Relaxed structures: CaGa4O7

In CaGa4O7, one Ga atom in 8 (site 2 of 2) was replaced by P or Cu. All runs used one cell of 24 atoms, in which the atoms and the lattice relaxed.

CaGa4O7 (C2/c), relaxed in HSE06:
{"group": "C2/c", "cell": {"a": 13.14, "b": 9.14, "c": 5.624, "beta": 104.7}, "sites": [["Ca", "4e", 0, 0.2079, 0.75], ["Ga", "8f", 0.1212, 0.4362, 0.2446], ["Ga", "8f", 0.1598, 0.0847, 0.3147], ["O", "4e", 0, 0.4653, 0.75], ["O", "8f", 0.1134, 0.2495, 0.1378], ["O", "8f", 0.1142, 0.0661, 0.5953], ["O", "8f", 0.1934, 0.4406, 0.5787]]}

P substituting for Ga (site 2 of 2) in CaGa4O7 (C2/c), 1 in 8, relaxed in HSE06:
24
Lattice="1.6431 -0.0553 -5.2184 -6.7131 -4.2318 0.1243 -7.1704 4.8913 0.0962" pbc="T T T"
O -2.683 0.65 -4.857
O -10.6 0.631 -4.743
O -4.372 -2.09 -4.319
Ga -0.961 0.73 -4.225
Ga -4.159 -0.236 -4.117
Ca -5.954 3.329 -3.793
Ga -7.286 -0.315 -3.618
O -5.678 0.661 -3.456
P -10.486 1.784 -3.521
O -7.192 -2.04 -3.149
O -0.589 -0.524 -2.897
O -8.592 0.527 -2.767
O -11.446 1.072 -2.376
O -3.567 -0.279 -2.245
Ga -1.895 -0.908 -1.653
O -5.041 2.672 -1.73
Ga -4.904 0.852 -1.499
Ca -6.44 -2.814 -1.223
Ga -8.13 0.875 -1.083
Ga -11.094 -0.062 -0.853
O -6.481 0.043 -0.8
O -8.507 2.556 -0.53
O -1.433 0.332 -0.324
O -9.397 -0.197 -0.2

P substituting for Ga (site 2 of 2) in CaGa4O7 (C2/c), 1 in 8, relaxed in PBEsol:
24
Lattice="1.6215 -0.0595 -5.214 -6.6337 -4.1855 0.1173 -7.1237 4.8981 0.0849" pbc="T T T"
O -2.669 0.712 -4.87
O -10.522 0.645 -4.705
O -4.316 -2.067 -4.321
Ga -0.94 0.736 -4.236
Ga -4.127 -0.211 -4.131
Ca -5.887 3.362 -3.832
Ga -7.237 -0.279 -3.617
O -5.641 0.728 -3.491
P -10.363 1.832 -3.494
O -7.101 -2.001 -3.131
O -0.556 -0.532 -2.913
O -8.577 0.564 -2.784
O -3.542 -0.255 -2.261
O -11.351 1.158 -2.332
O -5.071 2.7 -1.753
Ga -1.874 -0.918 -1.676
Ga -4.867 0.886 -1.519
Ca -6.327 -2.768 -1.23
Ga -8.067 0.891 -1.09
Ga -11.008 -0.022 -0.842
O -6.428 0.018 -0.838
O -8.467 2.563 -0.52
O -1.389 0.325 -0.34
O -9.306 -0.229 -0.213

P substituting for Ga (site 2 of 2) in CaGa4O7 (C2/c), 1 in 8, relaxed in r2SCAN:
24
Lattice="1.6046 -0.066 -5.2219 -6.625 -4.1801 0.0934 -7.1198 4.9003 0.0694" pbc="T T T"
O -2.677 0.694 -4.882
O -10.535 0.648 -4.759
O -4.329 -2.061 -4.338
Ga -0.95 0.729 -4.251
Ga -4.139 -0.21 -4.142
Ca -5.887 3.34 -3.854
Ga -7.246 -0.28 -3.65
P -10.382 1.832 -3.558
O -5.649 0.717 -3.502
O -7.094 -2.001 -3.188
O -0.574 -0.538 -2.936
O -8.58 0.509 -2.783
O -11.344 1.161 -2.381
O -3.548 -0.264 -2.269
O -5.049 2.69 -1.754
Ga -1.871 -0.904 -1.681
Ga -4.86 0.88 -1.522
Ca -6.317 -2.734 -1.265
Ga -8.062 0.891 -1.115
Ga -11 -0.01 -0.887
O -6.424 0.033 -0.842
O -8.449 2.571 -0.569
O -1.401 0.344 -0.362
O -9.315 -0.187 -0.223

Cu substituting for Ga (site 2 of 2) in CaGa4O7 (C2/c), 1 in 8, spin-polarized, relaxed in HSE06:
24
Lattice="1.4448 0.0255 -5.4424 -6.5705 -4.5019 -0.0133 -6.6354 4.5949 -0.0713" pbc="T T T"
O -2.722 0.589 -5.051
O -10.405 -0.404 -5.043
O -3.932 -2.216 -4.776
Ga -0.942 0.781 -4.465
Ga -3.947 -0.508 -4.17
Ga -7.127 -0.516 -4.059
O -5.533 0.412 -4.104
Ca -5.506 2.781 -4.117
Cu -10.056 0.982 -3.805
O -7.138 -2.231 -3.509
O -0.657 -0.591 -3.256
O -8.342 0.526 -3.132
O -3.452 -0.524 -2.348
O -11.066 0.684 -2.297
O -4.589 2.326 -2.001
Ga -1.678 -0.781 -1.741
Ca -6.238 -2.655 -1.419
O -6.23 -0.277 -1.378
Ga -4.626 0.613 -1.434
Ga -7.831 0.625 -1.343
Ga -10.767 -0.666 -1.074
O -7.908 2.347 -0.804
O -1.417 0.61 -0.564
O -9.026 -0.484 -0.435

Cu substituting for Ga (site 2 of 2) in CaGa4O7 (C2/c), 1 in 8, spin-polarized, relaxed in PBEsol:
24
Lattice="1.4475 0.0413 -5.4568 -6.5578 -4.5132 0.0064 -6.5824 4.548 -0.0678" pbc="T T T"
O -10.378 -0.435 -5.062
O -2.713 0.619 -5.059
O -3.885 -2.218 -4.826
Ga -0.926 0.79 -4.477
Ga -3.913 -0.516 -4.184
O -5.499 0.415 -4.099
Ca -5.434 2.767 -4.121
Ga -7.092 -0.525 -4.032
Cu -10.034 0.944 -3.793
O -7.098 -2.245 -3.479
O -0.629 -0.583 -3.26
O -8.303 0.538 -3.107
O -3.437 -0.575 -2.354
O -11.016 0.626 -2.266
O -4.535 2.292 -2.034
Ga -1.658 -0.79 -1.745
Ca -6.225 -2.696 -1.412
O -6.198 -0.331 -1.37
Ga -4.601 0.583 -1.443
Ga -7.797 0.59 -1.308
Ga -10.717 -0.725 -1.046
O -7.839 2.316 -0.761
O -1.417 0.623 -0.576
O -8.97 -0.551 -0.405

Cu substituting for Ga (site 2 of 2) in CaGa4O7 (C2/c), 1 in 8, spin-polarized, relaxed in r2SCAN:
24
Lattice="1.4464 0.0346 -5.4445 -6.5549 -4.4967 0.0004 -6.6115 4.5778 -0.0708" pbc="T T T"
O -10.375 -0.401 -5.048
O -2.719 0.614 -5.041
O -3.903 -2.195 -4.795
Ga -0.938 0.789 -4.46
Ga -3.931 -0.497 -4.164
O -5.513 0.426 -4.103
Ca -5.471 2.792 -4.112
Ga -7.102 -0.508 -4.048
Cu -10.026 0.988 -3.799
O -7.113 -2.221 -3.49
O -0.65 -0.578 -3.245
O -8.31 0.546 -3.123
O -3.448 -0.549 -2.34
O -11.037 0.657 -2.291
O -4.559 2.307 -2.012
Ga -1.674 -0.787 -1.734
Ca -6.222 -2.672 -1.415
O -6.211 -0.293 -1.378
Ga -4.612 0.601 -1.428
Ga -7.807 0.615 -1.328
Ga -10.732 -0.683 -1.061
O -7.881 2.336 -0.782
O -1.419 0.61 -0.559
O -8.99 -0.509 -0.426
